Computed properties of SrRuRhSi2 (I-4m2)

This crystal was derived from SrRuIrSi2 (I-4m2) by replacing Ir by Rh.

The geometry is from r2SCAN (our DFT code, 500 eV cutoff) under symmetry constraints. Values from PBEsol (our DFT code) follow a separate relaxation.

Computing times, on virtual CPUs of a shared AMD EPYC server
Method | k-points | One run
r2SCAN (our DFT code) | 9×9×9 | 59 s on 1 CPU
PBEsol (our DFT code) | 9×9×9 | 54 s on 1 CPU
MS-PBEl (VASP) | 9×9×9 | not given
MS2 (VASP) | 9×9×9 | not given
HSE06 (our DFT code) | 7×7×7 | 86 s on 2 CPUs
One run is the wall time to compute the 5-atom cell from scratch, at fixed geometry with those k-points, plus any analysis of its bands, orbitals and charges, which differs between methods.

The plasma energy is the unscreened one, from the bands' slopes on the Fermi surface, which was sampled on a fine grid of its own, and not on the k-mesh. It is not the plasmon's energy, which is shifted by transitions between bands. Among metals that have been measured, Drude fits to optical data mostly come within 10% of such values for simple and noble metals. They are up to about 40% lower for transition metals and their compounds, and lower still for strongly correlated ones. The mean over directions is a root mean square. The resistivity is only the part that phonons cause in a perfect, ordered crystal, by the Boltzmann equation with harmonic phonons and no thermal expansion. In tests, half of 74 compounds measured 1.1 to 2 times r2SCAN's value, or 1.2 to 2.1 times PBEsol's, in part from their defects. A quarter measured more, carbides often several times as much, and a few about a third less than was computed. The mean over directions is the inverse of the mean conductivity, and is near a polycrystal's value.

data_SrRuRhSi2
_symmetry_space_group_name_H-M 'I-4m2'
_symmetry_Int_Tables_number 119
_cell_length_a 4.179
_cell_length_b 4.179
_cell_length_c 10.384
_cell_angle_alpha 90
_cell_angle_beta 90
_cell_angle_gamma 90
loop_
_atom_site_label
_atom_site_fract_x
_atom_site_fract_y
_atom_site_fract_z
Si1 0 0 0.3575
Sr1 0 0 0
Ru1 0 0.5 0.25
Rh1 0.5 0 0.25

Method | Formation energy (eV/atom) | Volume per atom (Å³) | Resistivity from phonons at 300 K (mean over directions), in μΩ cm | Drude plasma energy (mean over directions), in eV
r2SCAN | −0.882 | 18.13 | 22.1 | 3.97
PBEsol | −0.838 | 17.57 | 19.0 | 3.99

It has no band gap in r2SCAN. It has none in HSE06 either.

At 0 K, r2SCAN finds no imaginary vibration in a supercell of 320 atoms.